Monoclinic ZnCd3S3Se from first principles

This crystal was built from Zn4S3Se (Cm; itself made from ZnS by substitution) by replacing 75% of the Zn by Cd in an ordered pattern.

Method
We optimised the atoms and lattice with plane-wave PBEsol in VASP, keeping the symmetry. We then ran the hybrid HSE06@PBE (GPAW) on the result. For comparison we relaxed it with the machine-learned potential PET-OMAD-S.

Computing times, on virtual CPUs of a shared server
Method | k-points | One run
PBEsol (VASP) | 7×7×7 | not given
GLLB-SC (GPAW) | 7×7×7 | 7.7 min on 2 CPUs
HSE06@PBE (GPAW) | 4×4×4 | 14 min on 4 CPUs
PET-OMAD-S | n/a | under 1 s on 1 CPU
One run is the wall time to compute the 8-atom cell from scratch, at fixed geometry with those k-points, plus any analysis of its bands, orbitals and charges, which differs between methods.

The formation energy's elemental references include the S8 molecule.

Properties
Property | Method and value
Band gap (eV) | PBEsol gives 0.96, HSE06@PBE gives 1.98
Formation energy (eV/atom) | PBEsol gives −0.627, PET-OMAD-S gives −0.641
Volume per atom (Å³) | PBEsol gives 24.13, PET-OMAD-S gives 24.07
Bulk modulus (GPa) | PET-OMAD-S gives 60
Harmonic-mean electron mass (m_e) | PBEsol gives 0.111
Harmonic-mean hole mass (m_e) | PBEsol gives 0.29

In PBEsol the gap is direct; the valence edge is mainly Se p and S p; the conduction edge is mainly Cd s and S s.

Stability
At 0 K, PET-OMAD-S finds no imaginary vibration in a supercell of 16 atoms. Its PBEsol energy of mixing from Zn4S3Se and Cd4S3Se in the Cm structure is +15 meV/atom.

Structure
The crystal is monoclinic (Cm). Its primitive cell in POSCAR format:
ZnCd3S3Se
1.0
0 4.0657 0
-3.3224 0 6.2726
4.2566 -2.0329 6.2552
S Cd Zn Se
3 3 1 1
Direct
0.9409 0.3882 0.8819
0.697 0.9842 0.394
0.4255 0.9135 0.851
0.99 0.6794 0.9801
0.7536 0.5864 0.5073
0.5067 0.1571 0.0134
0.2507 0.0768 0.5014
0.1855 0.4643 0.371

Zn has 3 S at 2.34 to 2.39 and 1 Se at 2.45 Å.